Computed properties of TaMo2Ga (P4/mmm)

TaMo2Ga was modelled from TaV2Ga (P4/mmm) by replacing V by Mo.

r2SCAN: meta-GGA DFT (our DFT code), gave the structure
HSE06: hybrid DFT (our DFT code), relaxed for itself

Computing times, on virtual CPUs of a shared AMD EPYC server
Method | k-points | One run
r2SCAN (our DFT code) | 11×11×6 | 28 s on 1 CPU
MS-PBEl (VASP) | 11×11×6 | not given
r2SCAN+rVV10 (VASP) | 11×11×6 | not given
HSE06 (our DFT code) | 9×9×5 | 40 s on 2 CPUs
RPA@r2SCAN (VASP) | n/a | not given
One run is the wall time to compute the 4-atom cell from scratch, at fixed geometry with those k-points, plus any analysis of its bands, orbitals and charges, which differs between methods. The RPA's time for a cell covers about twenty starts of its program, on the primitive cell and several k-meshes, which count as one run.

The plasma energy is the unscreened one, from the bands' slopes on the Fermi surface, which was sampled on a fine grid of its own, and not on the k-mesh. It is not the plasmon's energy, which is shifted by transitions between bands. Among metals that have been measured, Drude fits to optical data mostly come within 10% of such values for simple and noble metals. They are up to about 40% lower for transition metals and their compounds, and lower still for strongly correlated ones. The mean over directions is a root mean square, and can be far from the value in any one direction: here the values in the basal plane and along c differ by a factor of up to 1.7. Spin-orbit coupling can matter with Ta: in tests on metals with 5d elements, it lowered the plasma energy by 5% typically and 17% at most. The resistivity is only the part that phonons cause in a perfect, ordered crystal, by the Boltzmann equation with harmonic phonons and no thermal expansion. In tests, half of 74 compounds measured 1.1 to 2 times r2SCAN's value, or 1.2 to 2.1 times PBEsol's, in part from their defects. A quarter measured more, carbides often several times as much, and a few about a third less than was computed. Spin-orbit coupling is left out, and can matter with Ta: in tests with Ta, W, Re, Ir and Pt, leaving it out put the resistivity 4 to 36% low. The mean over directions is the inverse of the mean conductivity, and is near a polycrystal's value. HSE06 tends to make a metal's bands too wide and its moments too large, so a GGA is often nearer to measurement.

Formation energy (eV/atom): r2SCAN gives −0.089, HSE06 gives −0.096
Volume per atom (Å³): r2SCAN gives 15.97, HSE06 gives 15.90
Resistivity from phonons at 300 K (mean over directions), in μΩ cm: r2SCAN gives 25.5
Drude plasma energy (mean over directions), in eV: r2SCAN gives 4.42

It has no band gap in r2SCAN, and the states at the Fermi level are mainly Mo d. It has none in HSE06 either.

At 0 K, r2SCAN finds no imaginary vibration in a supercell of 128 atoms. The RPA's numerical error is about 5 meV per atom in a crystal with a clear gap and 15 in one without, or at times three times that, so it doesn't resolve smaller differences. In RPA@r2SCAN (VASP), at the r2SCAN geometry, this crystal's formation energy from the elements is −0.088 eV/atom.

The crystal is tetragonal (P4/mmm). Its primitive cell in POSCAR format:
TaMo2Ga
1.0
3.3404 0 0
0 3.3404 0
0 0 5.7237
Mo Ga Ta
2 1 1
Direct
0.5 0.5 0.2722
0.5 0.5 0.7278
0 0 0.5
0 0 0